Crystal record: RbLuAsI (R3m)

The starting structure is that of RbLuSe2 (R-3m), with Se replaced by equal parts of As and I in one ordered arrangement.

Structure relaxed by PBEsol in our DFT code. Also run on that structure: the hybrid PBE0@PBE (GPAW). Relaxed separately: the machine-learned potential MACE-MPA-0 and SCAN (VASP).

Computing times, on virtual CPUs of a shared Intel Xeon (Granite Rapids) server
Method | k-points | One run
PBEsol (our DFT code) | 7×7×7 | 74 s on 1 CPU
SCAN (VASP) | 7×7×7 | not given
PBE0@PBE (GPAW) | 4×4×4 | not given
MACE-MPA-0 | n/a | under 1 s on 1 CPU
One run is the wall time to compute the 4-atom cell from scratch, at fixed geometry with those k-points, plus any analysis of its bands, orbitals and charges, which differs between methods.

Spin-orbit coupling is left out of the properties listed below, though the crystal holds I. The formation energy's elemental references include the I2 molecule. In PBEsol, the conduction edge lies off the points of symmetry and was only roughly located, which at times puts the electron mass 10% or more off.

Band gap (eV): PBEsol gives 1.93, PBE0@PBE gives 3.41, SCAN gives 2.47
Formation energy (eV/atom): PBEsol gives −1.188, MACE-MPA-0 gives −1.153, SCAN gives −1.356
Volume per atom (Å³): PBEsol gives 32.87, MACE-MPA-0 gives 34.55, SCAN gives 33.74
Mean static permittivity: PBEsol gives 11.7
Bulk modulus (GPa): PBEsol gives 29, MACE-MPA-0 gives 16
Harmonic-mean electron mass (m_e): PBEsol gives 0.704, SCAN gives 0.782
Harmonic-mean hole mass (m_e): PBEsol gives 0.75
Long-wavelength refractive index: PBEsol gives 2.52
Shear modulus (GPa): PBEsol gives 16, MACE-MPA-0 gives 7
Debye temperature from elasticity (K): PBEsol gives 173, MACE-MPA-0 gives 111
Highest TO phonon at Γ (cm⁻¹): PBEsol gives 171, MACE-MPA-0 gives 159

In PBEsol the valence edge is mainly As p and Lu d.

At 0 K, PBEsol finds no imaginary vibration at the zone centre.

The crystal is trigonal (R3m). Its primitive cell in extended XYZ format, in Å:
4
Lattice="-4.2631 0 0 2.1315 -3.6919 0 2.1315 1.2306 8.3541" pbc="T T T"
As 0 0 5.758
Rb 0 -2.461 8.065
I 0 -2.461 2.478
Lu 2.132 -1.231 4.585